MgMn3SeSTe2 (Pm)

MgMn3SeSTe2 was modelled from MgCd3Se2Te2 (Amm2; itself made from CdTe by substitution) by replacing 50% of the Se by S in an ordered pattern, then replacing Cd by Mn.

How was it computed?
r2SCAN: meta-GGA DFT (our DFT code), gave the structure
HSE06: hybrid DFT (VASP), at the r2SCAN geometry

Computing times, on virtual CPUs of a shared AMD EPYC server
Method | k-points | One run
r2SCAN (our DFT code) | 6×4×4 | 1.9 min on 2 CPUs
mBJ (VASP) | 6×4×4 | not given
HLE17 (VASP) | 6×4×4 | not given
HSEsol (VASP) | 4×2×2 | not given
HSE06 (VASP) | 4×2×2 | not given
PBEsol+DMFT (w2dynamics) | 8×6×6 | not given
One run is the wall time to compute the 8-atom cell from scratch, at fixed geometry with those k-points, plus any analysis of its bands, orbitals and charges, which differs between methods. DMFT's k-points and times are for primitive cells, which can have fewer atoms, and one run covers its bands and all the iterations of its loop.

Spin-orbit coupling is left out of the properties listed below, though the crystal holds Te. The formation energy's elemental references include antiferromagnetic fcc Mn and the S8 molecule. Bulk MgMn3SeSTe2 was computed with parallel spins. At its relaxed geometry under PBEsol, the lower of two antiparallel starts ends about 210 meV per magnetic atom lower, so the moment, gap and stability given are not the ground state's.

Where are the atoms?
{"space_group": "Pm (No. 6)", "abc_angstrom": [7.416, 4.319, 7.42], "angles": [90, 109.07, 90], "sites": [["Mg", "1b", 0.9776, 0.5, 0.0059], ["S", "1b", 0.6222, 0.5, 0.877], ["Se", "1b", 0.1263, 0.5, 0.3754], ["Mn", "1a", 0.0105, 0, 0.4875], ["Mn", "1a", 0.5191, 0, 0.9815], ["Mn", "1b", 0.4933, 0.5, 0.5251], ["Te", "1a", 0.6215, 0, 0.3738], ["Te", "1a", 0.1296, 0, 0.8737]]}

What does the calculation predict?
Method | Band gap (eV) | Formation energy (eV/atom) | Spin moment per atom (μB) | Volume per atom (Å³)
r2SCAN | 0.82 | −0.882 | 1.88 | 28.08
HSE06 | 1.61 | n/a | 1.87 | n/a

In r2SCAN the valence edge is mainly Te p and Mn d; the conduction edge is mainly Mn d and Mn p. PBEsol in our DFT code disagrees on the formation energy, giving −0.289 eV/atom. Local-orbital LDA in the program CP2K disagrees on the band gap, giving 0.00 eV. Dynamical mean-field theory (PBEsol+DMFT in w2dynamics; U = 6 eV and J = 0.76 eV on Mn d; a static U of 3 eV on S p and 3 eV on Se p and 2 eV on Te p) describes the paramagnet at 600 K. Such results depend on U and J, and a gap is typically 0.6 eV off. The paramagnet is an insulator, whose gap is set by a wide band with few states. It has a gap of about 2.0 eV and unscreened d moments of up to 4.8 μB.

What is known of its stability?
At 0 K, r2SCAN finds no imaginary vibration at the zone centre.